Trigonal Al6N5P from first principles

This crystal was built from Al6N5As (R3; itself made from AlN by substitution) by replacing As by P.

How was it computed?
We optimised the atoms and lattice with plane-wave HSE06 in VASP, keeping the symmetry. We then ran RPA@r2SCAN (VASP) on the result. For comparison we relaxed it with r2SCAN (VASP).

Computing times, on virtual CPUs of a shared Intel Xeon server
Method | k-points | One run
HSE06 (VASP) | 2×2×2 | not given
r2SCAN (VASP) | 6×6×6 | not given
rSCAN (GPAW) | 6×6×6 | 8.8 min on 2 CPUs
RPA@r2SCAN (VASP) | n/a | not given
HSE06+BSE (VASP) | 6×6×6 | not given
One run is the wall time to compute the 12-atom cell from scratch, at fixed geometry with those k-points, plus any analysis of its bands, orbitals and charges, which differs between methods. Semilocal runs correct the energies, forces and stresses of HSE06 (VASP) for a coarse k-mesh, and a single run's time leaves them out. The time of a method with +BSE in its name includes its semilocal bands and screening, but not the run whose gap it borrows. The RPA's time for a cell covers about twenty starts of its program, on the primitive cell and several k-meshes, which count as one run.

The formation energy's elemental references include orthorhombic P. The RPA's numerical error is about 5 meV per atom in a crystal with a clear gap and 15 in one without, or at times three times that, so it doesn't resolve smaller differences. The HSE06 k-mesh is coarse, which can put its gap about 0.1 eV off.

Where are the atoms?
The crystal is trigonal (R3). Its primitive cell in extended XYZ format, in Å:
12
Lattice="-2.795 -1.6137 -5.1862 0 3.2274 -5.1862 2.795 -1.6137 -5.1862" pbc="T T T"
N -1.924 0.042 -7.153
N 0 0 -14.987
N 0.926 -1.687 -7.153
N 0 0 -9.663
N 0.998 1.645 -7.153
Al 0 0 -2.409
Al -1.695 0.224 -10.436
Al 0 0 -13.041
Al 0.653 -1.581 -10.436
Al 0 0 -7.671
Al 1.042 1.356 -10.436
P 0 0 -4.634

What does the calculation predict?
Property | HSE06 | r2SCAN | RPA@r2SCAN
Band gap (eV) | 3.81 | 3.25 | n/a
Formation energy (eV/atom) | −1.240 | −1.349 | −1.296
Volume per atom (Å³) | 11.70 | 11.73 | n/a
Bulk modulus (GPa) | 177 | 176 | n/a

In HSE06 the gap is direct; the valence edge is mainly N p and P p; the conduction edge is mainly N s and Al s. Excitons were added by the Bethe-Salpeter equation (HSE06+BSE, in VASP), on r2SCAN bands moved rigidly to the gap of HSE06. The equation's k-mesh and limited bands can put its refractive index 5% off, or 10% near the absorption edge. HSE06's gap is often 1 to 3 eV too narrow in a wide-gap crystal, and about 1 eV in a thin film, which puts the excitons too low by as much, and an index up to 15% too high. In HSE06+BSE, the mean refractive index at 589 nm is 2.38.

What is known of its stability?
At 0 K, PBEsol in the program VASP finds no imaginary vibration at the zone centre.